Relaxed structures: K2WO4

Hydrostatic pressure was applied to K2WO4. The atoms and the lattice relaxed at each pressure.

K2WO4 (C2/m), relaxed in PBEsol (VASP):
{"group": "C2/m", "cell": {"a": 12.342, "b": 6.108, "c": 7.53, "beta": 115.93}, "sites": [["K", "4i", 0.0085, 0.5, 0.2337], ["K", "4i", 0.156, 0, 0.7482], ["O", "4i", 0.087, 0, 0.3621], ["O", "4i", 0.1658, 0.5, 0.6143], ["O", "8j", 0.142, 0.2395, 0.0738], ["W", "4i", 0.1755, 0, 0.2261]]}

K2WO4 (started in C2/m), at 3 GPa, relaxed in PBEsol (VASP):
{"group": "P-1", "cell": {"a": 5.873, "b": 6.721, "c": 7.235, "alpha": 111.41, "beta": 90.0, "gamma": 115.9}, "sites": [["K", "2i", 0.1604, 0.3209, 0.7445], ["K", "2i", 0.4946, 0.9892, 0.7606], ["O", "2i", 0.0736, 0.1472, 0.356], ["O", "2i", 0.1067, 0.7189, 0.9331], ["O", "2i", 0.3275, 0.6551, 0.3922], ["O", "2i", 0.3878, 0.2811, 0.0669], ["W", "2i", 0.1703, 0.3405, 0.2233]]}

K2WO4 (started in C2/m), at 6 GPa, relaxed in PBEsol (VASP):
{"group": "P-1", "cell": {"a": 5.703, "b": 6.603, "c": 6.892, "alpha": 108.82, "beta": 90.27, "gamma": 115.46}, "sites": [["K", "2i", 0.1687, 0.3394, 0.7357], ["K", "2i", 0.4979, 0.9985, 0.7517], ["O", "2i", 0.058, 0.1129, 0.3462], ["O", "2i", 0.1136, 0.7217, 0.9417], ["O", "2i", 0.3145, 0.6292, 0.4053], ["O", "2i", 0.3928, 0.2791, 0.0593], ["W", "2i", 0.1636, 0.3259, 0.2194]]}

K2WO4 (started in C2/m), at 9 GPa, relaxed in PBEsol (VASP):
{"group": "P-1", "cell": {"a": 5.724, "b": 6.395, "c": 6.473, "alpha": 100.65, "beta": 107.41, "gamma": 110.95}, "sites": [["K", "2i", 0.1138, 0.3678, 0.7438], ["K", "2i", 0.4258, 0.0218, 0.7421], ["O", "2i", 0.0878, 0.7425, 0.9361], ["O", "2i", 0.1475, 0.073, 0.3781], ["O", "2i", 0.3379, 0.6013, 0.4592], ["O", "2i", 0.4131, 0.2861, 0.0803], ["W", "2i", 0.2347, 0.307, 0.2614]]}

K2WO4 (started in C2/m), at 12 GPa, relaxed in PBEsol (VASP):
{"group": "P-1", "cell": {"a": 5.505, "b": 6.416, "c": 6.57, "alpha": 106.5, "beta": 90.29, "gamma": 115.29}, "sites": [["K", "2i", 0.1748, 0.3512, 0.7222], ["K", "2i", 0.4979, 0.9986, 0.7402], ["O", "2i", 0.048, 0.0924, 0.338], ["O", "2i", 0.122, 0.7226, 0.9549], ["O", "2i", 0.3087, 0.6163, 0.4103], ["O", "2i", 0.4, 0.2777, 0.0457], ["W", "2i", 0.1606, 0.3196, 0.2102]]}
